Relaxed structures from a DFT study of Ga on C's site in SiC (F-43m)

They can include metastable forms and reference structures, such as a clean host or a free molecule. Learned potentials proposed many of the starting structures, and made any amorphous part.

A periodic cell (C35GaSi36, charge +2, net moment 3 μB), relaxed in HSE06:
72
Lattice="0 -4.3567 8.7134 8.7134 0 4.3567 -4.3567 8.7134 0" pbc="T T T"
Ga 1.096 1.091 1.096
C -1.125 3.322 1.087
Si -2.215 4.402 2.196
Si 0.042 6.497 2.188
Si 2.403 -0.21 2.402
Si -0.207 2.406 2.398
C 1.087 -1.125 3.321
C -1.118 1.095 3.318
C 3.322 1.103 3.316
C 1.108 3.32 3.312
C -1.083 5.45 3.283
C 3.272 5.444 3.27
C 1.098 7.62 3.272
Si 0.008 0.013 4.384
Si 4.409 0.002 4.398
Si 2.191 2.194 4.376
Si 6.525 2.189 4.365
Si -0.003 4.388 4.404
Si 4.36 4.36 4.361
Si -2.166 6.506 4.408
Si 2.16 6.499 4.353
C 1.093 1.116 5.438
C 5.433 5.466 5.449
C 3.284 -1.082 5.454
C 5.47 1.104 5.469
C -1.087 3.276 5.46
C 3.28 3.276 5.453
C -3.269 5.435 5.469
C 1.105 5.446 5.458
C 3.231 7.593 5.459
Si 0.002 -2.173 6.523
Si 6.536 0.014 6.546
Si 2.197 0.05 6.502
Si 0.004 2.19 6.544
Si 4.367 2.196 6.543
Si -2.179 4.357 6.536
Si 2.193 4.358 6.547
Si 4.354 6.529 6.545
Si 0.048 6.551 6.517
C 5.46 -1.079 7.627
C 1.087 -1.039 7.582
C -1.083 1.096 7.627
C 3.281 1.099 7.623
C -3.26 3.227 7.593
C 1.096 3.27 7.627
C 5.449 3.281 7.638
C -1.047 5.445 7.588
C 3.271 5.452 7.634
Si 2.397 -1.954 8.502
Si 6.545 -2.168 8.715
Si 0.008 0.025 8.716
Si 4.4 0.038 8.704
Si -2.177 2.164 8.72
Si 2.186 2.182 8.708
Si 0.02 4.36 8.71
Si 4.352 4.362 8.723
Si 6.51 2.2 8.758
C 5.439 -3.258 9.788
C 7.628 -1.082 9.808
C 3.321 -1.045 9.814
C 1.113 1.078 9.8
C 5.456 1.092 9.815
C -1.041 3.226 9.799
C 3.266 3.266 9.804
Si 4.386 -2.173 10.894
Si 2.191 0.013 10.891
Si 6.545 0.004 10.902
Si 4.347 2.146 10.864
Si 2.147 4.353 10.854
C 7.582 -3.253 11.942
C 5.453 -1.081 11.987
Si 4.145 4.15 12.86

A periodic cell (C35GaSi36, charge +1, net moment 2 μB), relaxed in HSE06:
72
Lattice="0 -4.3567 8.7134 8.7134 0 4.3567 -4.3567 8.7134 0" pbc="T T T"
Ga 1.09 1.151 1.091
C -1.146 3.324 1.092
Si -2.218 4.394 2.188
Si 0.033 6.493 2.179
Si 2.377 -0.197 2.369
Si -0.214 2.333 2.383
C 1.079 -1.125 3.311
C 3.311 1.1 3.302
C 1.091 3.316 3.311
C -1.093 5.448 3.277
C 3.263 5.439 3.263
C 1.092 7.617 3.263
C -1.169 1.086 3.355
Si 2.16 6.499 4.344
Si -0.01 0.011 4.376
Si 4.397 0 4.386
Si 2.177 2.193 4.362
Si 6.523 2.19 4.365
Si -0.006 4.378 4.389
Si 4.353 4.358 4.355
Si -2.174 6.508 4.397
C 3.28 -1.084 5.442
C 1.088 1.11 5.428
C 3.274 3.271 5.445
C 1.108 5.444 5.438
C 5.423 5.465 5.446
C 5.462 1.099 5.462
C -1.095 3.27 5.452
C -3.273 5.432 5.464
C 3.221 7.59 5.454
Si 0.002 -2.174 6.526
Si 2.188 0.038 6.5
Si -0.002 2.182 6.535
Si 4.361 2.191 6.538
Si -2.174 4.355 6.532
Si 2.185 4.355 6.535
Si 0.05 6.541 6.499
Si 4.345 6.531 6.539
Si 6.529 0.011 6.551
C -1.009 5.436 7.539
C 5.451 -1.085 7.62
C 1.092 -1.043 7.568
C -1.088 1.087 7.623
C 3.277 1.095 7.615
C -3.267 3.227 7.592
C 1.095 3.26 7.618
C 5.437 3.279 7.636
C 3.263 5.448 7.629
Si 2.392 -2.027 8.505
Si 6.535 -2.172 8.709
Si 0.004 0.002 8.713
Si 4.388 0.029 8.703
Si -2.183 2.161 8.714
Si 2.182 2.172 8.703
Si 0.013 4.355 8.693
Si 4.346 4.36 8.719
Si 6.493 2.191 8.761
C 5.431 -3.265 9.782
C 7.619 -1.091 9.806
C 3.326 -1.045 9.799
C 1.107 1.069 9.795
C 5.436 1.091 9.821
C -1.045 3.221 9.791
C 3.258 3.263 9.8
Si 4.373 -2.172 10.882
Si 2.183 -0.009 10.882
Si 6.534 0.001 10.897
Si 4.338 2.146 10.868
Si 2.144 4.352 10.854
C 7.579 -3.257 11.942
C 5.445 -1.087 11.983
Si 4.16 4.168 12.884

A periodic cell (C35GaSi36, net moment 1 μB), relaxed in HSE06:
72
Lattice="0 -4.3567 8.7134 8.7134 0 4.3567 -4.3567 8.7134 0" pbc="T T T"
Ga 1.138 1.11 1.129
C -1.168 3.342 1.079
Si -2.223 4.401 2.183
Si 0.037 6.483 2.176
Si -0.218 2.329 2.328
Si 2.352 -0.188 2.354
C 1.087 -1.163 3.346
C -1.162 1.09 3.345
C 3.34 1.082 3.33
C 1.089 3.305 3.293
C -1.091 5.438 3.278
C 3.26 5.436 3.259
C 1.095 7.611 3.263
Si 2.185 2.184 4.342
Si 2.166 6.503 4.344
Si -0.003 0.003 4.361
Si 4.401 -0.003 4.389
Si 6.516 2.193 4.356
Si -0.004 4.367 4.377
Si 4.35 4.36 4.352
Si -2.177 6.496 4.403
C 3.282 -1.091 5.444
C 1.089 1.116 5.413
C -1.096 3.267 5.448
C 3.271 3.269 5.441
C 1.108 5.44 5.434
C 5.412 5.471 5.446
C 5.471 1.096 5.468
C -3.277 5.418 5.472
C 3.224 7.598 5.453
Si -0.007 -2.171 6.517
Si 2.183 0.042 6.484
Si -0.004 2.179 6.526
Si 4.361 2.188 6.533
Si -2.179 4.348 6.537
Si 2.182 4.352 6.532
Si 0.041 6.534 6.502
Si 4.348 6.542 6.548
Si 6.534 0.011 6.553
C 1.082 -1.02 7.535
C -1.022 5.434 7.54
C 5.447 -1.088 7.617
C -1.096 1.091 7.614
C 3.274 1.093 7.608
C -3.275 3.231 7.599
C 1.09 3.258 7.613
C 5.434 3.279 7.631
C 3.256 5.445 7.627
Si 2.332 -2.03 8.492
Si 6.525 -2.175 8.707
Si -0.002 0.004 8.701
Si 4.378 0.02 8.7
Si -2.181 2.169 8.722
Si 2.178 2.167 8.699
Si -0.007 4.343 8.697
Si 4.343 4.357 8.718
Si 6.496 2.188 8.751
C 5.418 -3.271 9.774
C 3.315 -1.059 9.788
C 7.61 -1.088 9.796
C 1.114 1.056 9.789
C 5.429 1.093 9.814
C -1.019 3.186 9.801
C 3.252 3.26 9.796
Si 2.133 4.352 10.848
Si 4.355 -2.186 10.882
Si 2.185 -0.02 10.873
Si 6.527 0.001 10.89
Si 4.335 2.152 10.873
C 7.554 -3.252 11.918
C 5.434 -1.086 11.974
Si 4.157 4.215 12.886

A periodic cell (C35GaSi36, charge -1), relaxed in HSE06:
72
Lattice="0 -4.3567 8.7134 8.7134 0 4.3567 -4.3567 8.7134 0" pbc="T T T"
Ga 1.091 1.089 1.09
C -1.157 3.345 1.089
Si -2.215 4.399 2.184
Si 0.031 6.491 2.177
Si 2.334 -0.158 2.336
Si -0.148 2.345 2.33
C 1.089 -1.156 3.344
C -1.142 1.1 3.337
C 3.342 1.089 3.334
C 1.094 3.344 3.328
C -1.091 5.444 3.283
C 3.264 5.438 3.263
C 1.091 7.61 3.265
Si 2.187 2.195 4.344
Si 0.002 0.008 4.359
Si 4.402 0.002 4.389
Si 6.538 2.186 4.359
Si -0.004 4.38 4.396
Si 4.356 4.365 4.355
Si -2.178 6.503 4.403
Si 2.16 6.499 4.353
C 3.282 -1.086 5.448
C 1.094 1.12 5.417
C 3.276 3.275 5.448
C 3.199 7.564 5.446
C 5.478 1.097 5.471
C -1.095 3.273 5.455
C -3.274 5.42 5.477
C 1.091 5.444 5.452
C 5.417 5.473 5.451
Si -0.006 -2.179 6.536
Si 2.184 0.04 6.492
Si 6.555 0.009 6.547
Si -0.003 2.182 6.528
Si 4.369 2.191 6.536
Si 2.18 4.358 6.538
Si 0.034 6.537 6.518
Si 4.342 6.549 6.543
Si -2.187 4.345 6.553
C 1.089 -1.018 7.546
C 5.455 -1.083 7.619
C -1.09 1.091 7.618
C 3.278 1.097 7.61
C -3.279 3.192 7.568
C 1.089 3.261 7.618
C 5.44 3.281 7.635
C -1.036 5.445 7.557
C 3.26 5.445 7.633
Si 2.328 -2.018 8.556
Si 6.528 -2.173 8.712
Si 0.002 0.002 8.706
Si 4.394 0.028 8.702
Si -2.186 2.175 8.714
Si 2.179 2.169 8.702
Si 6.513 2.188 8.746
Si -0.016 4.351 8.7
Si 4.347 4.357 8.724
C 5.416 -3.27 9.774
C 7.619 -1.088 9.801
C 3.341 -1.027 9.795
C 1.115 1.06 9.795
C 5.447 1.091 9.799
C -1.025 3.192 9.802
C 3.253 3.257 9.795
Si 4.358 -2.177 10.885
Si 2.192 -0.013 10.885
Si 6.534 0.004 10.89
Si 4.345 2.143 10.866
Si 2.136 4.354 10.854
C 7.548 -3.268 11.91
C 5.446 -1.084 11.981
Si 4.198 4.207 12.917

A periodic cell (C35GaSi36, charge +5), relaxed in HSE06:
72
Lattice="0 -4.3567 8.7134 8.7134 0 4.3567 -4.3567 8.7134 0" pbc="T T T"
C -1.135 3.304 1.058
Ga 1.84 1.837 1.841
Si -2.241 4.401 2.188
Si 0.044 6.49 2.181
Si 2.396 -0.371 2.397
Si -0.378 2.405 2.401
C 3.244 1.098 3.24
C 1.103 3.243 3.236
C 1.056 -1.135 3.302
C -1.143 1.064 3.298
C -1.091 5.44 3.264
C 3.275 5.447 3.272
C 1.091 7.621 3.26
Si 2.171 6.519 4.342
Si -0.011 -0.002 4.38
Si 4.394 -0.037 4.386
Si 6.51 2.173 4.353
Si -0.042 4.38 4.392
Si 4.356 4.351 4.356
Si -2.181 6.484 4.407
Si 2.179 2.186 4.457
C 3.265 -1.093 5.439
C 1.066 1.099 5.441
C 5.432 1.095 5.438
C -1.1 3.255 5.445
C 3.276 3.271 5.45
C 1.116 5.429 5.422
C 5.423 5.455 5.435
C -3.281 5.424 5.456
C 3.271 7.637 5.462
Si -0.012 -2.184 6.5
Si 2.185 0.047 6.491
Si 6.505 -0.001 6.525
Si 4.357 2.184 6.539
Si -2.191 4.345 6.517
Si 2.184 4.349 6.544
Si 0.054 6.535 6.484
Si 4.339 6.507 6.533
Si -0.014 2.182 6.55
C 1.057 -1.059 7.576
C 5.442 -1.1 7.614
C -1.096 1.083 7.62
C 3.263 1.084 7.617
C -3.251 3.271 7.638
C 1.087 3.264 7.617
C 5.44 3.266 7.627
C -1.053 5.416 7.576
C 3.262 5.44 7.618
Si 2.4 -1.958 8.337
Si 6.55 -2.18 8.698
Si -0.004 0.024 8.704
Si 4.388 0.031 8.667
Si -2.184 2.144 8.708
Si 2.183 2.19 8.697
Si 0.034 4.35 8.708
Si 4.342 4.353 8.708
Si 6.474 2.187 8.763
C 5.466 -3.275 9.789
C 3.244 -1.124 9.812
C 7.616 -1.092 9.794
C 1.098 1.084 9.78
C 5.424 1.072 9.829
C -1.055 3.222 9.771
C 3.268 3.261 9.8
Si 4.468 -2.184 10.885
Si 6.544 -0.008 10.893
Si 2.186 0.095 10.882
Si 4.34 2.167 10.874
Si 2.177 4.339 10.868
C 7.631 -3.249 11.989
C 5.449 -1.087 11.984
Si 4.2 4.201 12.912

A periodic cell (C35GaSi36, charge +1), relaxed in HSE06:
72
Lattice="0 -4.3567 8.7134 8.7134 0 4.3567 -4.3567 8.7134 0" pbc="T T T"
C -1.162 3.344 1.084
Ga 1.204 1.156 1.188
Si -2.217 4.408 2.195
Si 0.054 6.489 2.188
Si -0.265 2.315 2.335
Si 2.384 -0.192 2.387
C 1.102 3.272 3.269
C -1.077 5.441 3.285
C 3.271 5.444 3.268
C 1.114 7.621 3.276
C 1.101 -1.154 3.358
C -1.165 1.089 3.365
C 3.361 1.087 3.35
Si 2.183 6.513 4.346
Si 0.008 0.009 4.377
Si 4.418 0.001 4.407
Si 2.199 2.179 4.357
Si 6.508 2.209 4.365
Si 0.006 4.36 4.373
Si 4.359 4.365 4.364
Si -2.162 6.501 4.414
C 1.097 1.121 5.426
C 3.279 3.274 5.448
C 1.136 5.445 5.429
C 3.295 -1.088 5.455
C 5.48 1.104 5.48
C -1.088 3.27 5.456
C -3.268 5.428 5.48
C 5.423 5.477 5.455
C 3.269 7.648 5.471
Si 0.002 -2.154 6.513
Si 2.195 0.05 6.491
Si 0.008 2.186 6.538
Si 4.368 2.195 6.544
Si -2.163 4.363 6.534
Si 2.198 4.357 6.541
Si 0.06 6.538 6.502
Si 6.531 0.023 6.571
Si 4.371 6.548 6.562
C 1.088 -1.017 7.542
C -1 5.434 7.538
C 5.454 -1.084 7.626
C -1.091 1.103 7.626
C 3.282 1.098 7.62
C 1.103 3.266 7.623
C 5.441 3.285 7.642
C 3.268 5.458 7.632
C -3.258 3.288 7.65
Si 2.343 -2.039 8.451
Si 6.536 -2.166 8.715
Si 0.007 0.014 8.71
Si 4.374 0.019 8.709
Si -2.165 2.178 8.746
Si 2.188 2.176 8.709
Si 0.012 4.349 8.708
Si 4.353 4.37 8.725
Si 6.495 2.195 8.768
C 5.432 -3.26 9.786
C 3.3 -1.082 9.798
C 7.615 -1.076 9.804
C 1.123 1.064 9.798
C 5.425 1.103 9.842
C -1.004 3.196 9.816
C 3.263 3.274 9.809
Si 4.367 -2.187 10.895
Si 2.188 -0.016 10.874
Si 6.534 0.009 10.905
Si 4.335 2.167 10.889
Si 2.14 4.361 10.854
C 7.568 -3.225 11.933
C 5.436 -1.076 11.98
Si 4.132 4.242 12.87

A periodic cell (C35GaSi36, charge +3), relaxed in HSE06:
72
Lattice="0 -4.3567 8.7134 8.7134 0 4.3567 -4.3567 8.7134 0" pbc="T T T"
Ga 1.097 1.269 1.117
C -1.141 3.323 1.101
Si -2.223 4.4 2.199
Si 0.05 6.49 2.188
Si 2.457 -0.261 2.419
Si -0.28 2.346 2.437
C 1.076 -1.08 3.275
C 3.282 1.115 3.271
C 1.095 3.301 3.304
C 3.269 5.444 3.269
C -1.088 5.458 3.277
C 1.098 7.629 3.268
C -1.191 1.081 3.379
Si 2.163 6.498 4.338
Si -0.012 0.022 4.394
Si 4.404 0 4.396
Si 2.173 2.194 4.382
Si 6.518 2.201 4.379
Si -0.005 4.381 4.392
Si 4.358 4.354 4.359
Si -2.159 6.513 4.403
C 3.284 -1.078 5.446
C 1.088 1.106 5.446
C 3.277 3.27 5.446
C 1.131 5.448 5.432
C 5.428 5.466 5.445
C 5.455 1.108 5.462
C -1.089 3.271 5.457
C -3.267 5.447 5.458
C 3.252 7.628 5.469
Si 0.016 -2.166 6.525
Si 2.2 0.043 6.515
Si 0.004 2.187 6.548
Si 4.359 2.198 6.546
Si -2.157 4.368 6.521
Si 2.199 4.356 6.538
Si 0.074 6.546 6.491
Si 4.354 6.525 6.536
Si 6.515 0.022 6.562
C -0.977 5.428 7.53
C 1.099 -1.068 7.606
C 5.454 -1.083 7.627
C -1.079 1.089 7.634
C 3.283 1.096 7.627
C -3.244 3.265 7.622
C 1.11 3.264 7.622
C 5.439 3.282 7.643
C 3.273 5.457 7.628
Si 2.468 -2.025 8.46
Si 6.552 -2.164 8.712
Si 0.009 0.009 8.728
Si 4.392 0.034 8.707
Si -2.173 2.151 8.722
Si 2.191 2.179 8.707
Si 0.047 4.36 8.693
Si 4.351 4.368 8.718
Si 6.48 2.198 8.781
C 5.454 -3.254 9.794
C 3.316 -1.061 9.813
C 7.63 -1.088 9.815
C 1.112 1.077 9.799
C 5.435 1.091 9.848
C -1.047 3.244 9.782
C 3.269 3.272 9.81
Si 4.395 -2.165 10.886
Si 2.182 -0.004 10.888
Si 6.544 0 10.91
Si 4.332 2.145 10.869
Si 2.153 4.353 10.855
C 7.621 -3.238 11.985
C 5.452 -1.086 11.989
Si 4.114 4.113 12.832

A periodic cell (C35GaSi36, charge +2, net moment 1 μB), relaxed in HSE06:
72
Lattice="0 -4.3567 8.7134 8.7134 0 4.3567 -4.3567 8.7134 0" pbc="T T T"
C -1.155 3.332 1.088
Ga 1.171 1.209 1.167
Si -2.223 4.401 2.193
Si 0.048 6.487 2.182
Si 2.401 -0.239 2.386
Si -0.273 2.33 2.379
C 1.083 -1.129 3.319
C 3.308 1.097 3.296
C 1.095 3.288 3.283
C -1.086 5.448 3.277
C 3.267 5.443 3.266
C 1.102 7.623 3.268
C -1.181 1.084 3.365
Si 2.166 6.501 4.338
Si -0.007 0.013 4.382
Si 4.4 -0.001 4.39
Si 2.179 2.186 4.363
Si 6.511 2.202 4.37
Si -0.004 4.37 4.378
Si 4.355 4.357 4.358
Si -2.167 6.505 4.405
C 3.285 -1.084 5.444
C 1.088 1.113 5.429
C 3.274 3.269 5.442
C 1.128 5.445 5.428
C 5.422 5.468 5.447
C 5.46 1.103 5.462
C -1.091 3.27 5.453
C -3.27 5.434 5.467
C 3.254 7.63 5.47
Si 0.01 -2.162 6.517
Si 2.193 0.047 6.497
Si 0.002 2.184 6.538
Si 4.359 2.195 6.539
Si -2.162 4.366 6.526
Si 2.194 4.353 6.535
Si 0.062 6.542 6.493
Si 4.356 6.528 6.548
Si 6.517 0.021 6.562
C -0.992 5.433 7.533
C 5.451 -1.084 7.623
C 1.093 -1.037 7.564
C -1.088 1.091 7.625
C 3.28 1.097 7.619
C -3.252 3.274 7.636
C 1.102 3.262 7.619
C 5.437 3.281 7.638
C 3.265 5.452 7.628
Si 2.401 -2.025 8.457
Si 6.54 -2.168 8.71
Si 0.007 0.008 8.713
Si 4.383 0.028 8.704
Si -2.171 2.157 8.729
Si 2.186 2.175 8.704
Si 0.026 4.353 8.696
Si 4.349 4.365 8.719
Si 6.486 2.196 8.77
C 5.442 -3.26 9.788
C 3.313 -1.064 9.801
C 7.619 -1.087 9.807
C 1.114 1.068 9.794
C 5.43 1.098 9.841
C -1.028 3.213 9.794
C 3.264 3.271 9.807
Si 4.377 -2.176 10.883
Si 2.184 -0.01 10.876
Si 6.536 0.001 10.903
Si 4.331 2.152 10.874
Si 2.147 4.353 10.854
C 7.601 -3.236 11.965
C 5.441 -1.086 11.981
Si 4.117 4.155 12.852

A periodic cell (C35GaSi36, charge +4, net moment 1 μB), relaxed in DD-RSH-CAM:
72
Lattice="0 -4.3567 8.7134 8.7134 0 4.3567 -4.3567 8.7134 0" pbc="T T T"
Ga 1.087 1.207 1.087
C -1.114 3.298 1.083
Si -2.226 4.399 2.198
Si 0.044 6.491 2.186
Si 2.459 -0.279 2.454
Si -0.293 2.418 2.472
C 1.069 -1.095 3.285
C -1.152 1.079 3.34
C 3.282 1.113 3.275
C 1.107 3.293 3.291
C 3.269 5.44 3.265
C -1.088 5.451 3.274
C 1.094 7.624 3.266
Si 2.153 6.487 4.335
Si -0.006 0.014 4.397
Si 4.405 -0.005 4.396
Si 2.179 2.189 4.387
Si 6.51 2.187 4.369
Si 4.356 4.347 4.356
Si -0.009 4.384 4.399
Si -2.164 6.501 4.407
C 3.28 -1.084 5.445
C 1.082 1.109 5.442
C 3.275 3.269 5.446
C 1.123 5.441 5.44
C 5.43 5.455 5.44
C 5.453 1.104 5.461
C -1.091 3.27 5.453
C -3.273 5.438 5.455
C 3.252 7.619 5.466
Si 0.008 -2.173 6.511
Si 6.514 0.016 6.549
Si 2.199 0.053 6.499
Si 0 2.187 6.548
Si 4.357 2.195 6.541
Si -2.171 4.363 6.516
Si 2.197 4.35 6.542
Si 0.067 6.548 6.494
Si 4.353 6.513 6.536
C 1.083 -1.063 7.598
C 5.453 -1.084 7.623
C -1.085 1.089 7.63
C 3.278 1.092 7.623
C -3.247 3.258 7.616
C 1.098 3.266 7.622
C 5.445 3.275 7.636
C -1.018 5.432 7.559
C 3.27 5.451 7.626
Si 2.476 -1.94 8.423
Si 6.55 -2.168 8.709
Si 0.009 0.024 8.718
Si 4.396 0.038 8.698
Si -2.179 2.146 8.719
Si 2.185 2.182 8.701
Si 0.039 4.361 8.699
Si 4.347 4.361 8.712
Si 6.484 2.198 8.774
C 5.449 -3.255 9.788
C 3.302 -1.068 9.817
C 7.626 -1.089 9.809
C 1.107 1.083 9.794
C 5.444 1.083 9.836
C -1.068 3.255 9.78
C 3.267 3.267 9.804
Si 2.145 4.346 10.844
Si 4.396 -2.174 10.885
Si 2.18 0.01 10.882
Si 6.545 -0.007 10.908
Si 4.331 2.135 10.855
C 7.615 -3.243 11.975
C 5.45 -1.091 11.986
Si 4.081 4.078 12.796

A periodic cell (C35GaSi36, charge +3, net moment 2 μB), relaxed in DD-RSH-CAM:
72
Lattice="0 -4.3567 8.7134 8.7134 0 4.3567 -4.3567 8.7134 0" pbc="T T T"
C -1.147 3.327 1.074
Ga 1.17 1.156 1.166
Si -2.231 4.404 2.192
Si 0.046 6.483 2.182
Si 2.411 -0.271 2.411
Si -0.281 2.409 2.399
C 1.076 -1.141 3.324
C -1.143 1.086 3.324
C 3.301 1.092 3.295
C 1.102 3.288 3.279
C -1.088 5.444 3.275
C 3.265 5.439 3.264
C 1.098 7.618 3.267
Si 2.155 6.493 4.338
Si -0.001 0.008 4.381
Si 4.399 -0.007 4.391
Si 2.18 2.181 4.367
Si 6.503 2.192 4.364
Si -0.011 4.376 4.388
Si 4.351 4.35 4.355
Si -2.172 6.494 4.409
C 3.278 -1.089 5.447
C 1.082 1.114 5.428
C 3.269 3.267 5.44
C 1.116 5.441 5.44
C 5.42 5.461 5.442
C 5.455 1.101 5.46
C -1.094 3.27 5.453
C -3.276 5.427 5.465
C 3.256 7.626 5.468
Si 0.002 -2.169 6.506
Si 6.514 0.019 6.548
Si 2.19 0.055 6.487
Si -0.003 2.184 6.539
Si 4.355 2.192 6.536
Si 2.19 4.348 6.539
Si -2.177 4.36 6.523
Si 0.052 6.546 6.501
Si 4.354 6.517 6.547
C 5.451 -1.085 7.622
C 1.076 -1.035 7.562
C -1.094 1.091 7.62
C 3.273 1.094 7.617
C -3.252 3.261 7.627
C 1.092 3.264 7.619
C 5.438 3.276 7.632
C -1.036 5.435 7.57
C 3.262 5.446 7.626
Si 2.403 -1.95 8.433
Si 6.541 -2.172 8.707
Si 0.001 0.023 8.707
Si 4.385 0.03 8.695
Si -2.176 2.15 8.725
Si 2.18 2.177 8.701
Si 0.023 4.351 8.705
Si 4.345 4.36 8.715
Si 6.49 2.198 8.761
C 5.44 -3.261 9.786
C 3.296 -1.075 9.807
C 7.617 -1.086 9.8
C 1.111 1.069 9.791
C 5.438 1.089 9.827
C -1.035 3.209 9.791
C 3.262 3.265 9.803
Si 2.141 4.346 10.847
Si 4.378 -2.186 10.886
Si 2.18 0.002 10.875
Si 6.536 -0.005 10.901
Si 4.33 2.141 10.86
C 7.602 -3.24 11.964
C 5.438 -1.09 11.978
Si 4.095 4.117 12.816

A periodic cell (C35GaSi36, charge +2, net moment 3 μB), relaxed in DD-RSH-CAM:
72
Lattice="0 -4.3567 8.7134 8.7134 0 4.3567 -4.3567 8.7134 0" pbc="T T T"
Ga 1.097 1.091 1.096
C -1.126 3.323 1.086
Si -2.215 4.403 2.196
Si 0.043 6.497 2.188
Si 2.407 -0.215 2.406
Si -0.211 2.41 2.402
C 1.087 -1.127 3.322
C -1.119 1.094 3.32
C 3.323 1.104 3.317
C 1.109 3.321 3.313
C -1.084 5.449 3.283
C 3.272 5.444 3.27
C 1.098 7.62 3.272
Si 0.008 0.013 4.384
Si 4.409 0.002 4.399
Si 2.191 2.195 4.376
Si 6.525 2.189 4.365
Si -0.002 4.388 4.404
Si 4.36 4.361 4.361
Si -2.167 6.505 4.408
Si 2.159 6.498 4.353
C 1.093 1.117 5.437
C 5.432 5.466 5.449
C 3.284 -1.082 5.454
C 5.47 1.104 5.47
C -1.087 3.276 5.459
C 3.28 3.277 5.453
C -3.269 5.434 5.469
C 1.105 5.446 5.458
C 3.229 7.592 5.46
Si 0.003 -2.173 6.523
Si 6.536 0.014 6.547
Si 2.196 0.051 6.501
Si 0.004 2.19 6.544
Si 4.367 2.196 6.543
Si -2.18 4.357 6.536
Si 2.193 4.358 6.547
Si 4.354 6.529 6.545
Si 0.049 6.55 6.516
C 5.46 -1.079 7.628
C 1.086 -1.037 7.58
C -1.083 1.096 7.627
C 3.281 1.099 7.623
C -3.26 3.225 7.592
C 1.096 3.27 7.626
C 5.449 3.28 7.638
C -1.046 5.444 7.586
C 3.271 5.452 7.634
Si 2.401 -1.95 8.498
Si 6.545 -2.168 8.715
Si 0.009 0.026 8.716
Si 4.401 0.038 8.704
Si -2.177 2.163 8.72
Si 2.187 2.182 8.708
Si 0.02 4.36 8.71
Si 4.352 4.362 8.722
Si 6.509 2.2 8.758
C 5.438 -3.258 9.787
C 7.628 -1.082 9.808
C 3.323 -1.044 9.815
C 1.114 1.078 9.8
C 5.456 1.092 9.815
C -1.04 3.225 9.798
C 3.266 3.265 9.804
Si 4.386 -2.173 10.893
Si 2.192 0.013 10.891
Si 6.545 0.004 10.902
Si 4.347 2.145 10.864
Si 2.146 4.353 10.854
C 7.58 -3.253 11.941
C 5.453 -1.081 11.987
Si 4.141 4.147 12.856

A periodic cell (C35GaSi36, charge +1, net moment 2 μB), relaxed in DD-RSH-CAM:
72
Lattice="0 -4.3567 8.7134 8.7134 0 4.3567 -4.3567 8.7134 0" pbc="T T T"
Ga 1.091 1.15 1.091
C -1.148 3.326 1.09
Si -2.219 4.395 2.187
Si 0.034 6.492 2.179
Si 2.382 -0.203 2.374
Si -0.218 2.339 2.387
C 1.079 -1.126 3.313
C 3.313 1.1 3.304
C 1.092 3.318 3.312
C -1.093 5.448 3.276
C 3.263 5.44 3.263
C 1.092 7.617 3.263
C -1.17 1.086 3.355
Si 2.159 6.498 4.344
Si -0.009 0.011 4.377
Si 4.398 0 4.387
Si 2.177 2.193 4.362
Si 6.523 2.19 4.365
Si -0.006 4.378 4.39
Si 4.353 4.358 4.355
Si -2.174 6.507 4.398
C 3.28 -1.084 5.442
C 1.088 1.111 5.427
C 3.274 3.271 5.445
C 1.108 5.444 5.438
C 5.421 5.466 5.446
C 5.463 1.099 5.464
C -1.094 3.269 5.452
C -3.274 5.431 5.465
C 3.219 7.589 5.455
Si 0.002 -2.174 6.526
Si 2.187 0.039 6.5
Si -0.002 2.183 6.534
Si 4.361 2.191 6.538
Si -2.174 4.354 6.532
Si 2.185 4.355 6.535
Si 0.05 6.54 6.499
Si 4.344 6.531 6.539
Si 6.529 0.011 6.552
C -1.009 5.435 7.538
C 5.45 -1.085 7.62
C 1.091 -1.041 7.566
C -1.088 1.088 7.622
C 3.277 1.094 7.615
C -3.266 3.225 7.591
C 1.095 3.26 7.618
C 5.437 3.278 7.636
C 3.263 5.448 7.629
Si 2.396 -2.021 8.501
Si 6.535 -2.172 8.709
Si 0.004 0.003 8.712
Si 4.389 0.029 8.704
Si -2.183 2.16 8.714
Si 2.182 2.172 8.702
Si 0.013 4.355 8.692
Si 4.346 4.359 8.719
Si 6.494 2.19 8.761
C 5.431 -3.265 9.781
C 7.619 -1.091 9.806
C 3.328 -1.044 9.801
C 1.108 1.068 9.794
C 5.437 1.091 9.821
C -1.043 3.219 9.79
C 3.258 3.262 9.8
Si 4.374 -2.172 10.882
Si 2.184 -0.009 10.882
Si 6.534 0.001 10.896
Si 4.338 2.145 10.868
Si 2.143 4.352 10.852
C 7.577 -3.257 11.941
C 5.445 -1.087 11.983
Si 4.155 4.163 12.88
